Relaxed structures: Bi4Te3

In Bi4Te3, every Bi atom was replaced by Al, Mo or In. Each began in the structure of Bi4Te3, and the atoms and the lattice relaxed within its symmetry.

In4Te3 (R-3m), relaxed in PBE+D3(BJ):
{"group": "R-3m", "cell": {"a": 4.329, "c": 38.747}, "sites": [["In", "6c", 0, 0, 0.1418], ["In", "6c", 0, 0, 0.2866], ["Te", "3a", 0, 0, 0], ["Te", "6c", 0, 0, 0.4299]]}
